Crystal record: Rb2Cu2HfTe4 (C2/m)

The starting structure is a calculated one from the Alexandria database (agm004559776).

VASP relaxed the cell in r2SCAN, with PBE PAW potentials (Cu, Rb_sv, Te, Hf_pv), a 520 eV cutoff, Gaussian smearing of 0.1 eV. A copy was also relaxed with PBEsol (VASP) and the machine-learned potential PET-OMat-S.

Computing times, on virtual CPUs of a shared AMD EPYC server
Method | k-points | One run
r2SCAN (VASP) | 7×7×4 | not given
r2SCAN (GPAW) | 7×7×4 | 13 min on 8 CPUs
PBEsol (VASP) | 7×7×4 | not given
MS-B86bl (VASP) | 7×7×4 | not given
HSE06 (VASP) | 8×8×4 | not given
PET-OMat-S | n/a | under 1 s on 1 CPU
One run is the wall time to compute the 9-atom cell from scratch, at fixed geometry with those k-points, plus any analysis of its bands, orbitals and charges, which differs between methods. HSE06 (VASP) takes its exact exchange from every second k-point along each axis.

The density of states is a broadened average over interpolated bands, and can be 20% or more from the value at the Fermi level itself.

Formation energy (eV/atom): r2SCAN gives −0.847, PBEsol gives −0.686, PET-OMat-S gives −0.697
Volume per atom (Å³): r2SCAN gives 29.85, PBEsol gives 28.55, PET-OMat-S gives 30.25
Bulk modulus (GPa): PET-OMat-S gives 29
Density of states at E_F (states/eV per atom): r2SCAN gives 0.10, PBEsol gives 0.12

It has no band gap in r2SCAN, and the states at the Fermi level are mainly Hf d, Te p and Cu d.

At 0 K, PET-OMat-S finds no imaginary vibration in a supercell of 18 atoms.

The crystal is monoclinic (C2/m). Its primitive cell in POSCAR format:
Rb2Cu2HfTe4
1.0
0 -4.2162 0
-7.8527 2.1081 0.0165
2.7882 0 -8.1204
Cu Rb Te Hf
2 2 4 1
Direct
0.6923 0.3846 0.9915
0.3077 0.6154 0.0085
0.8659 0.7317 0.4387
0.1341 0.2683 0.5613
0.807 0.614 0.8236
0.193 0.386 0.1764
0.5224 0.0449 0.7818
0.4776 0.9551 0.2182
0 0 0